Relaxed structures: PbMgSn3Se2Te3

Biaxial strain was applied to PbMgSn3Se2Te3 in the (001) plane. Positive strain is tensile. Indices refer to the conventional cell of the ordered crystal (Amm2). The atoms and the rest of the lattice relaxed, so that the only stress is the imposed one.

PbMgSn3Se2Te3 (Amm2), unstable to distortion according to a learned potential, relaxed in r2SCAN (VASP):
{"group": "Amm2", "cell": {"a": 6.209, "b": 6.211, "c": 31.104}, "sites": [["Mg", "2a", 0, 0, 0.3989], ["Mg", "2b", 0.5, 0, 0.1056], ["Pb", "2a", 0, 0, 0.0036], ["Pb", "2b", 0.5, 0, 0.5053], ["Se", "2a", 0, 0, 0.1026], ["Se", "2a", 0, 0, 0.6979], ["Se", "2b", 0.5, 0, 0.1904], ["Se", "2b", 0.5, 0, 0.6021], ["Sn", "2a", 0, 0, 0.1932], ["Sn", "2a", 0, 0, 0.6043], ["Sn", "2a", 0, 0, 0.7979], ["Sn", "2b", 0.5, 0, 0.3014], ["Sn", "2b", 0.5, 0, 0.6932], ["Sn", "2b", 0.5, 0, 0.8981], ["Te", "2a", 0, 0, 0.303], ["Te", "2a", 0, 0, 0.4941], ["Te", "2a", 0, 0, 0.8991], ["Te", "2b", 0.5, 0, 0.0125], ["Te", "2b", 0.5, 0, 0.3991], ["Te", "2b", 0.5, 0, 0.7979]]}

PbMgSn3Se2Te3 (Amm2), unstable to distortion according to a learned potential, relaxed in PBEsol (GPAW):
{"group": "Amm2", "cell": {"a": 6.117, "b": 6.118, "c": 30.637}, "sites": [["Mg", "2a", 0, 0, 0.3987], ["Mg", "2b", 0.5, 0, 0.1057], ["Pb", "2a", 0, 0, 0.0035], ["Pb", "2b", 0.5, 0, 0.5045], ["Se", "2a", 0, 0, 0.1019], ["Se", "2a", 0, 0, 0.6993], ["Se", "2b", 0.5, 0, 0.193], ["Se", "2b", 0.5, 0, 0.6014], ["Sn", "2a", 0, 0, 0.1947], ["Sn", "2a", 0, 0, 0.6029], ["Sn", "2a", 0, 0, 0.7968], ["Sn", "2b", 0.5, 0, 0.2995], ["Sn", "2b", 0.5, 0, 0.6947], ["Sn", "2b", 0.5, 0, 0.8999], ["Te", "2a", 0, 0, 0.3017], ["Te", "2a", 0, 0, 0.4954], ["Te", "2a", 0, 0, 0.8993], ["Te", "2b", 0.5, 0, 0.0104], ["Te", "2b", 0.5, 0, 0.399], ["Te", "2b", 0.5, 0, 0.7978]]}

PbMgSn3Se2Te3 (Amm2), -1% biaxial strain in the (001) plane, relaxed in r2SCAN (VASP):
{"group": "Amm2", "cell": {"a": 6.146, "b": 6.148, "c": 31.163}, "sites": [["Mg", "2a", 0, 0, 0.3988], ["Mg", "2b", 0.5, 0, 0.1058], ["Pb", "2a", 0, 0, 0.0035], ["Pb", "2b", 0.5, 0, 0.5055], ["Se", "2a", 0, 0, 0.1025], ["Se", "2a", 0, 0, 0.6981], ["Se", "2b", 0.5, 0, 0.1907], ["Se", "2b", 0.5, 0, 0.6021], ["Sn", "2a", 0, 0, 0.1935], ["Sn", "2a", 0, 0, 0.604], ["Sn", "2a", 0, 0, 0.7975], ["Sn", "2b", 0.5, 0, 0.3015], ["Sn", "2b", 0.5, 0, 0.6935], ["Sn", "2b", 0.5, 0, 0.8982], ["Te", "2a", 0, 0, 0.3026], ["Te", "2a", 0, 0, 0.494], ["Te", "2a", 0, 0, 0.899], ["Te", "2b", 0.5, 0, 0.0126], ["Te", "2b", 0.5, 0, 0.3991], ["Te", "2b", 0.5, 0, 0.7977]]}

PbMgSn3Se2Te3 (Amm2), -1% biaxial strain in the (001) plane, relaxed in PBEsol (GPAW):
{"group": "Amm2", "cell": {"a": 6.056, "b": 6.057, "c": 30.686}, "sites": [["Mg", "2a", 0, 0, 0.3985], ["Mg", "2b", 0.5, 0, 0.1058], ["Pb", "2a", 0, 0, 0.0035], ["Pb", "2b", 0.5, 0, 0.5046], ["Se", "2a", 0, 0, 0.1018], ["Se", "2a", 0, 0, 0.6993], ["Se", "2b", 0.5, 0, 0.1933], ["Se", "2b", 0.5, 0, 0.6014], ["Sn", "2a", 0, 0, 0.1949], ["Sn", "2a", 0, 0, 0.6026], ["Sn", "2a", 0, 0, 0.7967], ["Sn", "2b", 0.5, 0, 0.2996], ["Sn", "2b", 0.5, 0, 0.6949], ["Sn", "2b", 0.5, 0, 0.9002], ["Te", "2a", 0, 0, 0.3014], ["Te", "2a", 0, 0, 0.4951], ["Te", "2a", 0, 0, 0.8991], ["Te", "2b", 0.5, 0, 0.0105], ["Te", "2b", 0.5, 0, 0.399], ["Te", "2b", 0.5, 0, 0.7977]]}

PbMgSn3Se2Te3 (Amm2), -0.5% biaxial strain in the (001) plane, relaxed in r2SCAN (VASP):
{"group": "Amm2", "cell": {"a": 6.177, "b": 6.179, "c": 31.132}, "sites": [["Mg", "2a", 0, 0, 0.3988], ["Mg", "2b", 0.5, 0, 0.1056], ["Pb", "2a", 0, 0, 0.0036], ["Pb", "2b", 0.5, 0, 0.5054], ["Se", "2a", 0, 0, 0.1026], ["Se", "2a", 0, 0, 0.6981], ["Se", "2b", 0.5, 0, 0.1905], ["Se", "2b", 0.5, 0, 0.602], ["Sn", "2a", 0, 0, 0.1933], ["Sn", "2a", 0, 0, 0.6042], ["Sn", "2a", 0, 0, 0.7978], ["Sn", "2b", 0.5, 0, 0.3015], ["Sn", "2b", 0.5, 0, 0.6933], ["Sn", "2b", 0.5, 0, 0.8981], ["Te", "2a", 0, 0, 0.3027], ["Te", "2a", 0, 0, 0.494], ["Te", "2a", 0, 0, 0.899], ["Te", "2b", 0.5, 0, 0.0126], ["Te", "2b", 0.5, 0, 0.3991], ["Te", "2b", 0.5, 0, 0.7978]]}

PbMgSn3Se2Te3 (Amm2), -0.5% biaxial strain in the (001) plane, relaxed in PBEsol (GPAW):
{"group": "Amm2", "cell": {"a": 6.086, "b": 6.087, "c": 30.663}, "sites": [["Mg", "2a", 0, 0, 0.3986], ["Mg", "2b", 0.5, 0, 0.1058], ["Pb", "2a", 0, 0, 0.0035], ["Pb", "2b", 0.5, 0, 0.5045], ["Se", "2a", 0, 0, 0.1018], ["Se", "2a", 0, 0, 0.6993], ["Se", "2b", 0.5, 0, 0.1932], ["Se", "2b", 0.5, 0, 0.6014], ["Sn", "2a", 0, 0, 0.1948], ["Sn", "2a", 0, 0, 0.6027], ["Sn", "2a", 0, 0, 0.7967], ["Sn", "2b", 0.5, 0, 0.2995], ["Sn", "2b", 0.5, 0, 0.6948], ["Sn", "2b", 0.5, 0, 0.9], ["Te", "2a", 0, 0, 0.3016], ["Te", "2a", 0, 0, 0.4953], ["Te", "2a", 0, 0, 0.8992], ["Te", "2b", 0.5, 0, 0.0105], ["Te", "2b", 0.5, 0, 0.399], ["Te", "2b", 0.5, 0, 0.7977]]}

PbMgSn3Se2Te3 (Amm2), +0.5% biaxial strain in the (001) plane, relaxed in r2SCAN (VASP):
{"group": "Amm2", "cell": {"a": 6.239, "b": 6.241, "c": 31.073}, "sites": [["Mg", "2a", 0, 0, 0.399], ["Mg", "2b", 0.5, 0, 0.1055], ["Pb", "2a", 0, 0, 0.0036], ["Pb", "2b", 0.5, 0, 0.5053], ["Se", "2a", 0, 0, 0.1026], ["Se", "2a", 0, 0, 0.6978], ["Se", "2b", 0.5, 0, 0.1902], ["Se", "2b", 0.5, 0, 0.602], ["Sn", "2a", 0, 0, 0.193], ["Sn", "2a", 0, 0, 0.6045], ["Sn", "2a", 0, 0, 0.7981], ["Sn", "2b", 0.5, 0, 0.3015], ["Sn", "2b", 0.5, 0, 0.693], ["Sn", "2b", 0.5, 0, 0.898], ["Te", "2a", 0, 0, 0.3032], ["Te", "2a", 0, 0, 0.4941], ["Te", "2a", 0, 0, 0.8991], ["Te", "2b", 0.5, 0, 0.0125], ["Te", "2b", 0.5, 0, 0.3991], ["Te", "2b", 0.5, 0, 0.798]]}

PbMgSn3Se2Te3 (Amm2), +0.5% biaxial strain in the (001) plane, relaxed in PBEsol (GPAW):
{"group": "Amm2", "cell": {"a": 6.147, "b": 6.148, "c": 30.611}, "sites": [["Mg", "2a", 0, 0, 0.3988], ["Mg", "2b", 0.5, 0, 0.1056], ["Pb", "2a", 0, 0, 0.0035], ["Pb", "2b", 0.5, 0, 0.5045], ["Se", "2a", 0, 0, 0.1019], ["Se", "2a", 0, 0, 0.6992], ["Se", "2b", 0.5, 0, 0.1929], ["Se", "2b", 0.5, 0, 0.6014], ["Sn", "2a", 0, 0, 0.1946], ["Sn", "2a", 0, 0, 0.603], ["Sn", "2a", 0, 0, 0.7969], ["Sn", "2b", 0.5, 0, 0.2995], ["Sn", "2b", 0.5, 0, 0.6945], ["Sn", "2b", 0.5, 0, 0.8998], ["Te", "2a", 0, 0, 0.3018], ["Te", "2a", 0, 0, 0.4954], ["Te", "2a", 0, 0, 0.8993], ["Te", "2b", 0.5, 0, 0.0104], ["Te", "2b", 0.5, 0, 0.399], ["Te", "2b", 0.5, 0, 0.7978]]}

PbMgSn3Se2Te3 (Amm2), +1% biaxial strain in the (001) plane, relaxed in r2SCAN (VASP):
{"group": "Amm2", "cell": {"a": 6.27, "b": 6.272, "c": 31.047}, "sites": [["Mg", "2a", 0, 0, 0.3991], ["Mg", "2b", 0.5, 0, 0.1054], ["Pb", "2a", 0, 0, 0.0037], ["Pb", "2b", 0.5, 0, 0.5052], ["Se", "2a", 0, 0, 0.1027], ["Se", "2a", 0, 0, 0.6977], ["Se", "2b", 0.5, 0, 0.19], ["Se", "2b", 0.5, 0, 0.602], ["Sn", "2a", 0, 0, 0.1929], ["Sn", "2a", 0, 0, 0.6047], ["Sn", "2a", 0, 0, 0.7984], ["Sn", "2b", 0.5, 0, 0.3014], ["Sn", "2b", 0.5, 0, 0.6928], ["Sn", "2b", 0.5, 0, 0.8979], ["Te", "2a", 0, 0, 0.3034], ["Te", "2a", 0, 0, 0.4941], ["Te", "2a", 0, 0, 0.8992], ["Te", "2b", 0.5, 0, 0.0125], ["Te", "2b", 0.5, 0, 0.399], ["Te", "2b", 0.5, 0, 0.798]]}

PbMgSn3Se2Te3 (Amm2), +1% biaxial strain in the (001) plane, relaxed in PBEsol (GPAW):
{"group": "Amm2", "cell": {"a": 6.178, "b": 6.179, "c": 30.586}, "sites": [["Mg", "2a", 0, 0, 0.3988], ["Mg", "2b", 0.5, 0, 0.1056], ["Pb", "2a", 0, 0, 0.0035], ["Pb", "2b", 0.5, 0, 0.5045], ["Se", "2a", 0, 0, 0.102], ["Se", "2a", 0, 0, 0.6992], ["Se", "2b", 0.5, 0, 0.1927], ["Se", "2b", 0.5, 0, 0.6014], ["Sn", "2a", 0, 0, 0.1944], ["Sn", "2a", 0, 0, 0.6032], ["Sn", "2a", 0, 0, 0.797], ["Sn", "2b", 0.5, 0, 0.2995], ["Sn", "2b", 0.5, 0, 0.6944], ["Sn", "2b", 0.5, 0, 0.8997], ["Te", "2a", 0, 0, 0.3019], ["Te", "2a", 0, 0, 0.4955], ["Te", "2a", 0, 0, 0.8993], ["Te", "2b", 0.5, 0, 0.0104], ["Te", "2b", 0.5, 0, 0.399], ["Te", "2b", 0.5, 0, 0.7978]]}

PbMgSn3Se2Te3 (Amm2), +1% biaxial strain in the (001) plane, other dimensions held, relaxed in r2SCAN (VASP):
{"group": "Amm2", "cell": {"a": 6.27, "b": 6.272, "c": 31.103}, "sites": [["Mg", "2a", 0, 0, 0.3991], ["Mg", "2b", 0.5, 0, 0.1054], ["Pb", "2a", 0, 0, 0.0038], ["Pb", "2b", 0.5, 0, 0.5052], ["Se", "2a", 0, 0, 0.1027], ["Se", "2a", 0, 0, 0.6976], ["Se", "2b", 0.5, 0, 0.1898], ["Se", "2b", 0.5, 0, 0.602], ["Sn", "2a", 0, 0, 0.1928], ["Sn", "2a", 0, 0, 0.6049], ["Sn", "2a", 0, 0, 0.7986], ["Sn", "2b", 0.5, 0, 0.3016], ["Sn", "2b", 0.5, 0, 0.6927], ["Sn", "2b", 0.5, 0, 0.8977], ["Te", "2a", 0, 0, 0.3035], ["Te", "2a", 0, 0, 0.494], ["Te", "2a", 0, 0, 0.8992], ["Te", "2b", 0.5, 0, 0.0125], ["Te", "2b", 0.5, 0, 0.399], ["Te", "2b", 0.5, 0, 0.798]]}

PbMgSn3Se2Te3 (Amm2), +1% biaxial strain in the (001) plane, other dimensions held, relaxed in PBEsol (GPAW):
{"group": "Amm2", "cell": {"a": 6.178, "b": 6.179, "c": 30.637}, "sites": [["Mg", "2a", 0, 0, 0.3989], ["Mg", "2b", 0.5, 0, 0.1056], ["Pb", "2a", 0, 0, 0.0035], ["Pb", "2b", 0.5, 0, 0.5046], ["Se", "2a", 0, 0, 0.102], ["Se", "2a", 0, 0, 0.6991], ["Se", "2b", 0.5, 0, 0.1927], ["Se", "2b", 0.5, 0, 0.6014], ["Sn", "2a", 0, 0, 0.1944], ["Sn", "2a", 0, 0, 0.6032], ["Sn", "2a", 0, 0, 0.797], ["Sn", "2b", 0.5, 0, 0.2996], ["Sn", "2b", 0.5, 0, 0.6944], ["Sn", "2b", 0.5, 0, 0.8997], ["Te", "2a", 0, 0, 0.3019], ["Te", "2a", 0, 0, 0.4955], ["Te", "2a", 0, 0, 0.8993], ["Te", "2b", 0.5, 0, 0.0105], ["Te", "2b", 0.5, 0, 0.399], ["Te", "2b", 0.5, 0, 0.7978]]}
